NbMo2Pt (P42/mmc)

This crystal was derived from TiMo2Pt (P42/mmc; itself made from Mo3Pt by substitution) by replacing Ti by Nb.

How was it computed?
Structure relaxed by r2SCAN in our DFT code. Relaxed separately: PBEsol (our DFT code) and the machine-learned potential PET-MAD-S 1.6.

Computing times, on virtual CPUs of a shared Intel Xeon (Granite Rapids) server
Method | k-points | One run
r2SCAN (our DFT code) | 8×8×8 | 3.6 min on 1 CPU
r2SCAN (GPAW) | 8×8×8 | not given
PBEsol (our DFT code) | 8×8×8 | 75 s on 1 CPU
r2SCAN+SOC (our DFT code) | 8×8×8 | 8.3 min on 2 CPUs
PET-MAD-S 1.6 | n/a | 1.1 s on 1 CPU
One run is the wall time to compute the 8-atom cell from scratch, at fixed geometry with those k-points, plus any analysis of its bands, orbitals and charges, which differs between methods.

The density of states is a broadened average over interpolated bands, and can be 20% or more from the value at the Fermi level itself.

Where are the atoms?
The crystal is tetragonal (P42/mmc). Its primitive cell in POSCAR format:
NbMo2Pt
1.0
5.0357 0 0
0 5.0357 0
0 0 5.065
Nb Mo Pt
2 4 2
Direct
0 0 0.25
0 0 0.75
0.2506 0.5 0.5
0.7494 0.5 0.5
0.5 0.2506 0
0.5 0.7494 0
0 0.5 0
0.5 0 0.5

What does the calculation predict?
Formation energy (eV/atom): r2SCAN gives −0.213, PBEsol gives −0.216, PET-MAD-S 1.6 gives −0.229
Volume per atom (Å³): r2SCAN gives 16.05, PBEsol gives 15.75, PET-MAD-S 1.6 gives 16.08
Bulk modulus (GPa): PBEsol gives 265, PET-MAD-S 1.6 gives 207
Density of states at E_F (states/eV per atom): r2SCAN gives 1.15, PBEsol gives 1.20
Shear modulus (GPa): PBEsol gives 96, PET-MAD-S 1.6 gives 68
Debye temperature from elasticity (K): PBEsol gives 368, PET-MAD-S 1.6 gives 311
Highest phonon at Γ (cm⁻¹): PBEsol gives 319, PET-MAD-S 1.6 gives 303

It has no band gap in r2SCAN.

What is known of its stability?
At 0 K, PBEsol finds an imaginary vibration in a supercell of 96 atoms, which may only come from too few k-points.